Tetragonal Ta3Ti5 from first principles

Ta3Ti5 was built from Ta3Nb5 (P4/mmm) by replacing Nb by Ti.

How was it computed?
The geometry is from r2SCAN (500 eV cutoff) under symmetry constraints. Values from the hybrid HSE06 and PBEsol follow a separate relaxation.

Computing times, on virtual CPUs of a shared AMD EPYC server
Method | k-points | One run
r2SCAN | 11×11×3 | 36 s on 1 CPU
PBEsol | 11×11×3 | 27 s on 1 CPU
r2SCAN+D3(BJ)+SOC | 11×11×3 | 48 s on 2 CPUs
HSE06 | 9×9×3 | 42 s on 4 CPUs
One run is the wall time to compute the 8-atom cell from scratch, at fixed geometry with those k-points, plus any analysis of its bands, orbitals and charges, which differs between methods.

A machine-learned potential finds that this structure, once disturbed, distorts and gains at least 8 meV per atom. HSE06 tends to make a metal's bands too wide and its moments too large, so a GGA is often nearer to measurement. The density of states is a broadened average over interpolated bands, and can be 20% or more from the value at the Fermi level itself. A review of the runs doubts the density of states from HSE06, as the k-mesh, or the interpolation on it, may be too coarse.

Where are the atoms?
The crystal is tetragonal (P4/mmm). Its primitive cell in JSON:
{"lattice_angstrom": [[3.3999, 0.0, 0.0], [0.0, 3.3999, 0.0], [0.0, 0.0, 12.0744]], "species": ["Ti", "Ti", "Ti", "Ti", "Ti", "Ta", "Ta", "Ta"], "fractional": [[0.0, 0.0, 0.5], [0.0, 0.0, 0.2534], [0.0, 0.0, 0.7466], [0.5, 0.5, 0.1222], [0.5, 0.5, 0.8778], [0.0, 0.0, 0.0], [0.5, 0.5, 0.3745], [0.5, 0.5, 0.6255]]}

What does the calculation predict?
Property | r2SCAN | HSE06 | PBEsol
Formation energy (eV/atom) | 0.123 | 0.158 | 0.096
Volume per atom (Å³) | 17.45 | 17.53 | 16.86
Bulk modulus (GPa) | n/a | n/a | 141
Density of states at E_F (states/eV per atom) | 1.89 | 1.18 | 1.95
Highest phonon at Γ (cm⁻¹) | n/a | n/a | 226

It has no band gap in r2SCAN, and the states at the Fermi level are mainly Ti d and Ta d. It has none in HSE06 either.

What is known of its stability?
At 0 K, PBEsol finds no imaginary vibration at the zone centre, though the machine-learned potential PET-MAD-S 1.6 finds it unstable against strain. In r2SCAN it is unstable against its elements.